Crystal record: Ce2InO2 (I4/mmm)

Ce2InO2 was built from Ce2BiO2 (I4/mmm) by replacing Bi by In.

How was it computed?
PBEsol: plane-wave DFT (VASP), gave the structure
SevenNet-0: machine-learned potential, relaxed for itself
SCAN: meta-GGA DFT (VASP), at the PBEsol geometry
PBE: plane-wave DFT (GPAW), at the PBEsol geometry

Computing times, on virtual CPUs of a shared server
Method | k-points | One run
PBEsol (VASP) | 9×9×9 | not given
PBE (GPAW) | 9×9×9 | 19 min on 2 CPUs
SCAN (VASP) | 9×9×9 | not given
SevenNet-0 | n/a | under 1 s on 1 CPU
One run is the wall time to compute the 5-atom cell from scratch, at fixed geometry with those k-points, plus any analysis of its bands, orbitals and charges, which differs between methods.

The density of states is a broadened average over interpolated bands, and can be 20% or more from the value at the Fermi level itself.

What does the calculation predict?
Formation energy (eV/atom): PBEsol gives −2.415, SevenNet-0 gives −2.450
Volume per atom (Å³): PBEsol gives 20.09, SevenNet-0 gives 21.12
Bulk modulus (GPa): SevenNet-0 gives 73
Density of states at E_F (states/eV per atom): PBEsol gives 1.49, SCAN gives 1.27, PBE gives 1.35

It has no band gap in PBEsol, and the states at the Fermi level are mainly Ce f.

What is known of its stability?
At 0 K, SevenNet-0 finds no imaginary vibration in a supercell of 20 atoms.

Where are the atoms?
The crystal is tetragonal (I4/mmm). Its primitive cell in fractional coordinates:
a, b, c = 3.925, 3.925, 7.087 Å; α, β, γ = 106.08°, 106.08°, 90°
O 0.75 0.25 0.5
O 0.25 0.75 0.5
Ce 0.3406 0.3406 0.6813
Ce 0.6594 0.6594 0.3187
In 0 0 0